Relaxed structures: HfSSe

In HfSSe, every Hf atom was replaced by Ti, Zr or Sn. Each began in the structure of HfSSe, and the atoms and the lattice relaxed within its symmetry.

HfSSe (P-3m1), relaxed in r2SCAN+rVV10 (VASP):
{"group": "P-3m1", "cell": {"a": 3.685, "c": 12.087}, "sites": [["Hf", "1a", 0, 0, 0], ["Hf", "1b", 0, 0, 0.5], ["S", "2d", "1/3", "2/3", 0.1165], ["Se", "2d", "1/3", "2/3", 0.631]]}

TiSSe (P-3m1), relaxed in r2SCAN+D3(BJ) (VASP):
{"group": "P-3m1", "cell": {"a": 3.464, "c": 11.745}, "sites": [["S", "2d", "1/3", "2/3", 0.1178], ["Se", "2d", "1/3", "2/3", 0.6321], ["Ti", "1a", 0, 0, 0], ["Ti", "1b", 0, 0, 0.5]]}

TiSSe (P-3m1), relaxed in rev-vdW-DF2 (VASP):
{"group": "P-3m1", "cell": {"a": 3.444, "c": 11.666}, "sites": [["S", "2d", "1/3", "2/3", 0.1205], ["Se", "2d", "1/3", "2/3", 0.6356], ["Ti", "1a", 0, 0, 0], ["Ti", "1b", 0, 0, 0.5]]}

TiSSe (P-3m1), relaxed in r2SCAN+rVV10 (VASP):
{"group": "P-3m1", "cell": {"a": 3.472, "c": 11.873}, "sites": [["S", "2d", "1/3", "2/3", 0.1166], ["Se", "2d", "1/3", "2/3", 0.6308], ["Ti", "1a", 0, 0, 0], ["Ti", "1b", 0, 0, 0.5]]}

ZrSSe (P-3m1), relaxed in r2SCAN+D3(BJ) (VASP):
{"group": "P-3m1", "cell": {"a": 3.726, "c": 12.015}, "sites": [["S", "2d", "1/3", "2/3", 0.1178], ["Se", "2d", "1/3", "2/3", 0.6326], ["Zr", "1a", 0, 0, 0], ["Zr", "1b", 0, 0, 0.5]]}

ZrSSe (P-3m1), relaxed in rev-vdW-DF2 (VASP):
{"group": "P-3m1", "cell": {"a": 3.707, "c": 11.963}, "sites": [["S", "2d", "1/3", "2/3", 0.1202], ["Se", "2d", "1/3", "2/3", 0.6354], ["Zr", "1a", 0, 0, 0], ["Zr", "1b", 0, 0, 0.5]]}

ZrSSe (P-3m1), relaxed in r2SCAN+rVV10 (VASP):
{"group": "P-3m1", "cell": {"a": 3.731, "c": 12.053}, "sites": [["S", "2d", "1/3", "2/3", 0.1176], ["Se", "2d", "1/3", "2/3", 0.6324], ["Zr", "1a", 0, 0, 0], ["Zr", "1b", 0, 0, 0.5]]}

SnSSe (P-3m1), relaxed in r2SCAN+D3(BJ) (VASP) (doubtful):
{"group": "P-3m1", "cell": {"a": 3.743, "c": 12.165}, "sites": [["S", "2d", "1/3", "2/3", 0.1179], ["Se", "2d", "1/3", "2/3", 0.6315], ["Sn", "1a", 0, 0, 0], ["Sn", "1b", 0, 0, 0.5]]}

SnSSe (P-3m1), relaxed in rev-vdW-DF2 (VASP):
{"group": "P-3m1", "cell": {"a": 3.776, "c": 11.965}, "sites": [["S", "2d", "1/3", "2/3", 0.1217], ["Se", "2d", "1/3", "2/3", 0.6359], ["Sn", "1a", 0, 0, 0], ["Sn", "1b", 0, 0, 0.5]]}

SnSSe (P-3m1), relaxed in r2SCAN+rVV10 (VASP):
{"group": "P-3m1", "cell": {"a": 3.741, "c": 12.191}, "sites": [["S", "2d", "1/3", "2/3", 0.1178], ["Se", "2d", "1/3", "2/3", 0.6314], ["Sn", "1a", 0, 0, 0], ["Sn", "1b", 0, 0, 0.5]]}

TiSSe (P-3m1), held on the lattice of HfSSe, relaxed in r2SCAN+D3(BJ) (VASP):
{"group": "P-3m1", "cell": {"a": 3.682, "c": 12.069}, "sites": [["S", "2d", "1/3", "2/3", 0.1074], ["Se", "2d", "1/3", "2/3", 0.6219], ["Ti", "1a", 0, 0, 0], ["Ti", "1b", 0, 0, 0.5]]}

TiSSe (P-3m1), held on the lattice of HfSSe, relaxed in rev-vdW-DF2 (VASP):
{"group": "P-3m1", "cell": {"a": 3.673, "c": 12.001}, "sites": [["S", "2d", "1/3", "2/3", 0.1094], ["Se", "2d", "1/3", "2/3", 0.6245], ["Ti", "1a", 0, 0, 0], ["Ti", "1b", 0, 0, 0.5]]}

TiSSe (P-3m1), held on the lattice of HfSSe, relaxed in r2SCAN+rVV10 (VASP):
{"group": "P-3m1", "cell": {"a": 3.686, "c": 12.083}, "sites": [["S", "2d", "1/3", "2/3", 0.1073], ["Se", "2d", "1/3", "2/3", 0.6218], ["Ti", "1a", 0, 0, 0], ["Ti", "1b", 0, 0, 0.5]]}
